Computed properties of Ca2HfNbSe6 (P4/mmm)

This crystal was modelled from Sr2HfNbO6 (P4mm; itself made from SrHfO3 by substitution) by replacing O by Se, then replacing Sr by Ca.

r2SCAN: meta-GGA DFT (VASP), gave the structure
HSE06: hybrid DFT (VASP), at the r2SCAN geometry
PBEsol: plane-wave DFT (GPAW), relaxed for itself

Computing times, on virtual CPUs of a shared Intel Xeon server
Method | k-points | One run
r2SCAN (VASP) | 7×7×3 | not given
PBEsol (GPAW) | 7×7×3 | 2.5 min on 2 CPUs
HSE06 (VASP) | 8×8×4 | not given
One run is the wall time to compute the 10-atom cell from scratch, at fixed geometry with those k-points, plus any analysis of its bands, orbitals and charges, which differs between methods. HSE06 (VASP) takes its exact exchange from every second k-point along each axis.

A machine-learned potential finds that this structure, once disturbed, distorts and gains at least 285 meV per atom. Optical values are for the mean permittivity over polarisations, from direct transitions, broadened by 0.1 eV or more, and lack excitons, local fields and phonons. They have a k-mesh of their own (10×10×4), which can leave them a few per cent off. Free electrons have Gaussian fillings of 0.2 eV here, and an assumed damping of 0.1 eV. In tests on known metals, the reflectance of orange or red light was typically 5 points off, but up to 30 in coloured ones such as copper and gold. In tests on known crystals, the index and extinction at 193 nm were typically 0.1 off, and at times 0.6. HSE06 tends to make a metal's bands too wide and its moments too large, so a GGA is often nearer to measurement. The density of states is a broadened average over interpolated bands, and can be 20% or more from the value at the Fermi level itself.

{"space_group": "P4/mmm (No. 123)", "abc_angstrom": [5.106, 5.106, 10.212], "angles": [90, 90, 90], "sites": [["Se", "2f", 0, 0.5, 0], ["Se", "2g", 0, 0, 0.2483], ["Se", "2e", 0, 0.5, 0.5], ["Ca", "2h", 0.5, 0.5, 0.2565], ["Nb", "1a", 0, 0, 0], ["Hf", "1b", 0, 0, 0.5]]}

At 0 K, the machine-learned potential MACE-MPA-0 finds it unstable, with imaginary vibration at the zone centre (down to 99i cm⁻¹).

Formation energy (eV/atom): r2SCAN gives −1.251, PBEsol gives −1.046
Volume per atom (Å³): r2SCAN gives 26.63, PBEsol gives 26.02
Reflectance at 589 nm (%): r2SCAN gives 45.5, PBEsol gives 36.6
Refractive index at 589 nm: r2SCAN gives 2.73, PBEsol gives 2.46
Extinction coefficient at 193 nm: r2SCAN gives 1.28, PBEsol gives 1.71
Density of states at E_F (states/eV per atom): r2SCAN gives 0.31, HSE06 gives 0.20, PBEsol gives 0.33

It has no band gap in r2SCAN, and the states at the Fermi level are mainly Nb d. It has none in HSE06 either.